Computed properties of ZrV2B6 (P6/mmm)

ZrV2B6 was built from NbV2B6 (P6/mmm) by replacing Nb by Zr.

r2SCAN: meta-GGA DFT (our DFT code), gave the structure
HSE06: hybrid DFT (our DFT code), at the r2SCAN geometry
PBEsol: plane-wave DFT (our DFT code), relaxed for itself

Computing times, on virtual CPUs of a shared AMD EPYC server
Method | k-points | One run
r2SCAN (our DFT code) | 8×8×11 | 27 s on 1 CPU
PBEsol (our DFT code) | 8×8×11 | 16 s on 1 CPU
MS2 (GPAW) | 8×8×11 | not given
rMGGAC (VASP) | 8×8×11 | not given
HSE06 (our DFT code) | 8×8×10 | 28 s on 6 CPUs
PBEsol+DMFT (w2dynamics) | 18×12×12 | not given
One run is the wall time to compute the 9-atom cell from scratch, at fixed geometry with those k-points, plus any analysis of its bands, orbitals and charges, which differs between methods. DMFT's k-points and times are for primitive cells, which can have fewer atoms, and one run covers its bands and all the iterations of its loop.

The resistivity is only the part that phonons cause in a perfect, ordered crystal, by the Boltzmann equation with harmonic phonons and no thermal expansion. In tests, half of 74 compounds measured 1.1 to 2 times r2SCAN's value, or 1.2 to 2.1 times PBEsol's, in part from their defects. A quarter measured more, carbides often several times as much, and a few about a third less than was computed. The mean over directions is the inverse of the mean conductivity, and is near a polycrystal's value. HSE06 tends to make a metal's bands too wide and its moments too large, so a GGA is often nearer to measurement. The density of states is a broadened average over interpolated bands, and can be 20% or more from the value at the Fermi level itself. A review of the runs doubts the density of states from rMGGAC (VASP), as the run may have ended in a false, metastable or unconverged electronic or spin state.

The crystal is hexagonal (P6/mmm). Its primitive cell in POSCAR format:
ZrV2B6
1.0
5.2823 0 0
-2.6411 4.5746 0
0 0 3.2316
B V Zr
6 2 1
Direct
0.3399 0 0.5
0.6601 0 0.5
0.3399 0.3399 0.5
0.6601 0.6601 0.5
0 0.3399 0.5
0 0.6601 0.5
0.3333 0.6667 0
0.6667 0.3333 0
0 0 0

Formation energy (eV/atom): r2SCAN gives −0.779, PBEsol gives −0.806
Volume per atom (Å³): r2SCAN gives 8.68, PBEsol gives 8.54
Resistivity from phonons at 300 K (mean over directions), in μΩ cm: r2SCAN gives 12.2, PBEsol gives 10.3
Bulk modulus (GPa): PBEsol gives 274
Density of states at E_F (states/eV per atom): r2SCAN gives 0.38, HSE06 gives 0.29, PBEsol gives 0.38
Shear modulus (GPa): PBEsol gives 233

It has no band gap in r2SCAN, and the states at the Fermi level are mainly V d. It has none in HSE06 either. Dynamical mean-field theory (PBEsol+DMFT in w2dynamics; U = 4.9 eV and J = 0.64 eV on V d) describes the paramagnet at 600 K. Such results depend on U and J. The paramagnet is a Fermi liquid. It has a mass enhancement of 1.3 and no large unscreened d moment.

At 0 K, r2SCAN finds no imaginary vibration in a supercell of 144 atoms.